Relaxed structures: Mo3Pt

Biaxial strain was applied to Mo3Pt in the (001) plane. Positive strain is tensile. The atoms and the rest of the lattice relaxed, so that the only stress is the imposed one.

Mo3Pt (Pm-3n), relaxed in MS1 (VASP):
{"group": "Pm-3n", "cell": {"a": 4.969}, "sites": [["Mo", "6c", 0, 0.5, 0.25], ["Pt", "2a", 0, 0, 0]]}

Mo3Pt (Pm-3n), -2% biaxial strain in the (001) plane, relaxed in r2SCAN (VASP):
{"group": "P4_2/mmc", "cell": {"a": 4.89, "c": 5.06}, "sites": [["Mo", "2e", 0, 0, 0.25], ["Mo", "4k", 0.2478, 0.5, 0.5], ["Pt", "2c", 0, 0.5, 0]]}

Mo3Pt (Pm-3n), -2% biaxial strain in the (001) plane, relaxed in PBEsol (GPAW):
{"group": "P4_2/mmc", "cell": {"a": 4.856, "c": 5.024}, "sites": [["Mo", "2e", 0, 0, 0.25], ["Mo", "4k", 0.2483, 0.5, 0.5], ["Pt", "2c", 0, 0.5, 0]]}

Mo3Pt (Pm-3n), -2% biaxial strain in the (001) plane, relaxed in MS1 (VASP):
{"group": "P4_2/mmc", "cell": {"a": 4.869, "c": 5.035}, "sites": [["Mo", "2e", 0, 0, 0.25], ["Mo", "4k", 0.2484, 0.5, 0.5], ["Pt", "2c", 0, 0.5, 0]]}

Mo3Pt (Pm-3n), -1% biaxial strain in the (001) plane, relaxed in r2SCAN (VASP):
{"group": "P4_2/mmc", "cell": {"a": 4.94, "c": 5.025}, "sites": [["Mo", "2e", 0, 0, 0.25], ["Mo", "4k", 0.2487, 0.5, 0.5], ["Pt", "2c", 0, 0.5, 0]]}

Mo3Pt (Pm-3n), -1% biaxial strain in the (001) plane, relaxed in PBEsol (GPAW):
{"group": "P4_2/mmc", "cell": {"a": 4.906, "c": 4.989}, "sites": [["Mo", "2e", 0, 0, 0.25], ["Mo", "4k", 0.249, 0.5, 0.5], ["Pt", "2c", 0, 0.5, 0]]}

Mo3Pt (Pm-3n), -1% biaxial strain in the (001) plane, relaxed in MS1 (VASP):
{"group": "P4_2/mmc", "cell": {"a": 4.919, "c": 5.001}, "sites": [["Mo", "2e", 0, 0, 0.25], ["Mo", "4k", 0.2491, 0.5, 0.5], ["Pt", "2c", 0, 0.5, 0]]}

Mo3Pt (Pm-3n), +1% biaxial strain in the (001) plane, relaxed in r2SCAN (VASP):
{"group": "P4_2/mmc", "cell": {"a": 5.04, "c": 4.957}, "sites": [["Mo", "2e", 0, 0, 0.25], ["Mo", "4k", 0.2516, 0.5, 0.5], ["Pt", "2c", 0, 0.5, 0]]}

Mo3Pt (Pm-3n), +1% biaxial strain in the (001) plane, relaxed in PBEsol (GPAW):
{"group": "P4_2/mmc", "cell": {"a": 5.005, "c": 4.924}, "sites": [["Mo", "2e", 0, 0, 0.25], ["Mo", "4k", 0.2511, 0.5, 0.5], ["Pt", "2c", 0, 0.5, 0]]}

Mo3Pt (Pm-3n), +1% biaxial strain in the (001) plane, relaxed in MS1 (VASP):
{"group": "P4_2/mmc", "cell": {"a": 5.018, "c": 4.938}, "sites": [["Mo", "2e", 0, 0, 0.25], ["Mo", "4k", 0.2511, 0.5, 0.5], ["Pt", "2c", 0, 0.5, 0]]}

Mo3Pt (Pm-3n), +2% biaxial strain in the (001) plane, relaxed in r2SCAN (VASP):
{"group": "P4_2/mmc", "cell": {"a": 5.09, "c": 4.928}, "sites": [["Mo", "2e", 0, 0, 0.25], ["Mo", "4k", 0.2529, 0.5, 0.5], ["Pt", "2c", 0, 0.5, 0]]}

Mo3Pt (Pm-3n), +2% biaxial strain in the (001) plane, relaxed in PBEsol (GPAW):
{"group": "P4_2/mmc", "cell": {"a": 5.054, "c": 4.894}, "sites": [["Mo", "2e", 0, 0, 0.25], ["Mo", "4k", 0.2523, 0.5, 0.5], ["Pt", "2c", 0, 0.5, 0]]}

Mo3Pt (Pm-3n), +2% biaxial strain in the (001) plane, relaxed in MS1 (VASP):
{"group": "P4_2/mmc", "cell": {"a": 5.068, "c": 4.909}, "sites": [["Mo", "2e", 0, 0, 0.25], ["Mo", "4k", 0.2522, 0.5, 0.5], ["Pt", "2c", 0, 0.5, 0]]}

Mo3Pt (Pm-3n), +2% biaxial strain in the (001) plane, other dimensions held, relaxed in r2SCAN (VASP):
{"group": "P4_2/mmc", "cell": {"a": 5.09, "c": 4.99}, "sites": [["Mo", "2e", 0, 0, 0.25], ["Mo", "4k", 0.2522, 0.5, 0.5], ["Pt", "2c", 0, 0.5, 0]]}

Mo3Pt (Pm-3n), +2% biaxial strain in the (001) plane, other dimensions held, relaxed in PBEsol (GPAW):
{"group": "P4_2/mmc", "cell": {"a": 5.054, "c": 4.955}, "sites": [["Mo", "2e", 0, 0, 0.25], ["Mo", "4k", 0.2516, 0.5, 0.5], ["Pt", "2c", 0, 0.5, 0]]}

Mo3Pt (Pm-3n), +2% biaxial strain in the (001) plane, other dimensions held, relaxed in MS1 (VASP):
{"group": "P4_2/mmc", "cell": {"a": 5.068, "c": 4.969}, "sites": [["Mo", "2e", 0, 0, 0.25], ["Mo", "4k", 0.2515, 0.5, 0.5], ["Pt", "2c", 0, 0.5, 0]]}
